Relaxed structures: BaH2I2O7

In BaH2I2O7, one O atom in 14 (site 4 of 4) was replaced by S, As or Br. All runs used one cell of 24 atoms, in which the atoms and the lattice relaxed.

BaH2I2O7 (C2/c), relaxed in PBEsol (our DFT code):
{"group": "C2/c", "cell": {"a": 13.139, "b": 7.951, "c": 8.931, "beta": 131.49}, "sites": [["Ba", "4e", 0, 0.1377, 0.25], ["H", "8f", 0.0328, 0.2647, 0.866], ["I", "8f", 0.1827, 0.4638, 0.6913], ["O", "4e", 0, 0.1942, 0.75], ["O", "8f", 0.0791, 0.3428, 0.083], ["O", "8f", 0.1493, 0.0559, 0.637], ["O", "8f", 0.1827, 0.4086, 0.4933]]}

BaH2I2O7 (C2/c), relaxed in r2SCAN (our DFT code):
{"group": "C2/c", "cell": {"a": 13.219, "b": 8.026, "c": 9.028, "beta": 131.29}, "sites": [["Ba", "4e", 0, 0.14, 0.25], ["H", "8f", 0.033, 0.2647, 0.8625], ["I", "8f", 0.1861, 0.4641, 0.6961], ["O", "4e", 0, 0.1955, 0.75], ["O", "8f", 0.0871, 0.3444, 0.0926], ["O", "8f", 0.1466, 0.0491, 0.6334], ["O", "8f", 0.1846, 0.4075, 0.5006]]}

BaH2I2O7 (C2/c), relaxed in mBEEF (VASP):
{"group": "C2/c", "cell": {"a": 13.468, "b": 8.265, "c": 9.006, "beta": 131.13}, "sites": [["Ba", "4e", 0, 0.1419, 0.25], ["H", "8f", 0.0326, 0.2535, 0.862], ["I", "8f", 0.1846, 0.4699, 0.6952], ["O", "4e", 0, 0.1865, 0.75], ["O", "8f", 0.0884, 0.3455, 0.0896], ["O", "8f", 0.1507, 0.0471, 0.6354], ["O", "8f", 0.1812, 0.4052, 0.501]]}

BaH2I2O7 (C2/c), relaxed in HSE06 (our DFT code):
{"group": "C2/c", "cell": {"a": 13.408, "b": 8.177, "c": 8.99, "beta": 131.42}, "sites": [["Ba", "4e", 0, 0.1436, 0.25], ["H", "8f", 0.0317, 0.254, 0.862], ["I", "8f", 0.1834, 0.4686, 0.6945], ["O", "4e", 0, 0.1856, 0.75], ["O", "8f", 0.0845, 0.3466, 0.0878], ["O", "8f", 0.1522, 0.0513, 0.636], ["O", "8f", 0.1809, 0.4079, 0.4998]]}

S substituting for O (site 4 of 4) in BaH2I2O7 (C2/c), 1 in 14, relaxed in PBEsol (our DFT code):
24
Lattice="-6.7073 -3.8641 -0.0068 -6.969 4.2971 0.1674 -0.4346 -4.2052 -6.8112" pbc="T T T"
S -4.505 -4.789 -6.769
O -6.863 -2.64 -6.267
H -8.454 -5.953 -5.666
O -12.914 -3.455 -5.674
I -6.13 -4.058 -5.329
Ba -8.706 -0.961 -5
O -1.85 -2.622 -4.83
I -4.966 -0.244 -4.509
O -5.036 -3.112 -4.223
H -2.323 -2.068 -4.155
O -10.889 -2.564 -3.855
O -7.874 -3.139 -3.511
O -6.117 -0.592 -3.143
O -3.08 -1.234 -2.825
H -11.757 -1.754 -2.514
O -9.209 -0.555 -2.35
I -9.082 -3.521 -2.178
O -12.293 -1.212 -1.881
Ba -5.444 -2.86 -1.632
I -8.184 0.39 -1.184
O -1.146 -0.317 -0.99
H -5.706 2.134 -1.042
O -7.375 -1.033 -0.322
O -9.43 0.892 0.04

S substituting for O (site 4 of 4) in BaH2I2O7 (C2/c), 1 in 14, relaxed in r2SCAN (our DFT code):
24
Lattice="-6.7459 -3.8607 0.0946 -6.9725 4.2251 0.2764 -0.3535 -4.1676 -7.0099" pbc="T T T"
O -6.801 -2.655 -6.146
H -8.542 -5.864 -5.759
O -12.901 -3.42 -5.668
I -6.039 -4.116 -5.349
O -1.839 -2.532 -5.037
Ba -8.687 -0.995 -5
I -4.941 -0.241 -4.613
H -2.304 -2.028 -4.347
O -4.938 -3.303 -4.175
O -10.9 -2.583 -3.867
O -7.834 -3.17 -3.396
O -6.08 -0.623 -3.263
O -2.998 -1.248 -2.802
O -9.279 -0.406 -2.383
H -11.725 -1.828 -2.305
I -9.021 -3.555 -2.074
Ba -5.366 -2.866 -1.594
O -12.248 -1.347 -1.642
I -8.263 0.405 -1.135
O -1.092 -0.36 -0.972
H -5.559 1.966 -0.94
O -7.503 -1.071 -0.372
S -4.135 -0.466 0.079
O -9.514 0.832 0.102

S substituting for O (site 4 of 4) in BaH2I2O7 (C2/c), 1 in 14, relaxed in HSE06 (our DFT code):
24
Lattice="-6.8884 -4.0054 0.0301 -7.0984 4.3506 0.1687 -0.4556 -4.2777 -6.8801" pbc="T T T"
S -4.686 -4.885 -6.807
O -6.981 -2.759 -6.218
H -8.729 -6.166 -5.74
O -13.201 -3.629 -5.683
I -6.259 -4.179 -5.341
Ba -8.917 -1.06 -5.058
O -1.992 -2.719 -4.989
I -5.083 -0.247 -4.563
H -2.383 -2.167 -4.294
O -5.192 -3.325 -4.18
O -11.206 -2.736 -3.893
O -8.112 -3.226 -3.46
O -6.192 -0.649 -3.21
O -3.058 -1.216 -2.837
H -12.017 -1.82 -2.398
O -9.387 -0.523 -2.412
I -9.284 -3.671 -2.158
O -12.496 -1.288 -1.745
Ba -5.63 -2.939 -1.597
I -8.368 0.339 -1.218
O -1.187 -0.276 -0.998
H -5.764 2.169 -0.992
O -7.604 -1.08 -0.383
O -9.58 0.861 -0.003

As substituting for O (site 4 of 4) in BaH2I2O7 (C2/c), 1 in 14, spin-polarized, relaxed in PBEsol (our DFT code):
24
Lattice="-7.6085 -4.9434 0.1729 -6.6072 3.295 0.599 -0.7982 -4.5404 -7.1116" pbc="T T T"
O -7.506 -4.233 -6.468
H -9.675 -7.275 -5.934
O -13.658 -5.973 -5.265
I -6.384 -5.235 -5.306
O -2.522 -2.781 -5.34
Ba -8.462 -2.181 -4.722
H -2.253 -2.309 -4.514
O -6.109 -3.755 -4.083
I -5.036 -1.454 -3.988
O -12.003 -4.708 -3.409
O -8.737 -4.313 -3.133
O -2.424 -1.757 -2.766
O -6.364 -1.51 -2.706
O -9.507 -1.357 -2.4
I -9.877 -4.997 -1.879
H -12.678 -3.978 -1.899
Ba -6.317 -4.062 -1.386
O -12.692 -3.447 -1.061
I -8.465 -0.717 -1.07
O -0.967 -0.338 -0.795
H -5.714 1.044 -0.602
O -8.073 -2.297 -0.246
As -3.949 -1.81 -0.045
O -9.997 -0.284 0.053

As substituting for O (site 4 of 4) in BaH2I2O7 (C2/c), 1 in 14, spin-polarized, relaxed in HSE06 (our DFT code):
24
Lattice="-7.8938 -5.0442 0.2195 -6.8891 3.4094 0.6056 -0.7913 -4.6239 -7.1461" pbc="T T T"
As -4.895 -6.614 -6.987
O -7.733 -4.268 -6.421
H -9.948 -7.426 -5.923
O -2.468 -2.875 -5.41
O -6.289 -1.067 -5.433
I -6.694 -5.318 -5.286
Ba -8.774 -2.19 -4.777
H -2.302 -2.376 -4.598
O -6.313 -3.966 -4.045
I -5.276 -1.416 -3.989
O -12.572 -4.81 -3.353
O -9.168 -4.341 -3.15
O -2.542 -1.671 -2.759
O -6.578 -1.575 -2.747
O -9.737 -1.324 -2.438
I -10.218 -5.049 -1.884
H -13.194 -3.948 -1.793
Ba -6.577 -4.079 -1.324
O -13.238 -3.4 -0.992
I -8.833 -0.689 -1.044
O -1.042 -0.27 -0.865
H -5.924 1.174 -0.579
O -8.35 -2.235 -0.268
O -10.333 -0.327 -0.006

Br substituting for O (site 4 of 4) in BaH2I2O7 (C2/c), 1 in 14, spin-polarized, relaxed in PBEsol (our DFT code):
24
Lattice="-6.7497 -3.5316 0.3854 -7.2024 4.2495 0.5804 0.0597 -4.0085 -7.0509" pbc="T T T"
O -6.748 -2.386 -5.768
H -8.486 -5.392 -5.374
O -12.719 -2.862 -5.158
I -6.145 -3.912 -4.899
O -1.628 -2.339 -4.9
Ba -8.529 -0.714 -4.618
I -4.795 -0.17 -4.431
H -2.162 -1.898 -4.183
O -4.802 -3.156 -3.912
O -10.658 -2.205 -3.406
O -5.953 -0.492 -3.073
O -7.68 -2.875 -3.034
O -2.935 -1.197 -2.788
H -11.623 -1.311 -2.083
O -9.208 -0.143 -2.029
I -8.913 -3.199 -1.688
Ba -5.235 -2.658 -1.363
O -12.231 -1.034 -1.349
H -5.311 1.831 -1.033
O -0.969 -0.439 -0.923
I -8.394 0.71 -0.649
Br -4.126 0.085 0.064
O -7.718 -0.809 0.169
O -9.8 1.083 0.457

Br substituting for O (site 4 of 4) in BaH2I2O7 (C2/c), 1 in 14, spin-polarized, relaxed in mBEEF (VASP):
24
Lattice="-6.9383 -3.7086 0.3792 -7.3853 4.4412 0.6997 0.0882 -4.3035 -7.3294" pbc="T T T"
O -6.965 -2.65 -5.832
H -8.725 -5.789 -5.56
O -13.007 -3.166 -5.342
I -6.317 -4.172 -5.078
O -1.736 -2.597 -5.122
Ba -8.688 -0.804 -4.689
I -4.855 -0.182 -4.606
H -2.162 -2.119 -4.394
O -5.024 -3.513 -4.008
O -10.928 -2.409 -3.643
O -5.955 -0.563 -3.239
O -7.882 -2.909 -2.953
O -2.81 -1.251 -2.878
O -9.416 -0.18 -2.079
H -11.894 -1.263 -1.989
I -9.118 -3.435 -1.732
Ba -5.395 -2.814 -1.426
O -12.479 -1.102 -1.238
H -5.339 1.903 -0.99
O -1.019 -0.391 -0.902
I -8.717 0.65 -0.653
Br -4.271 -0.027 0.098
O -8.046 -0.791 0.229
O -10.164 1.028 0.35
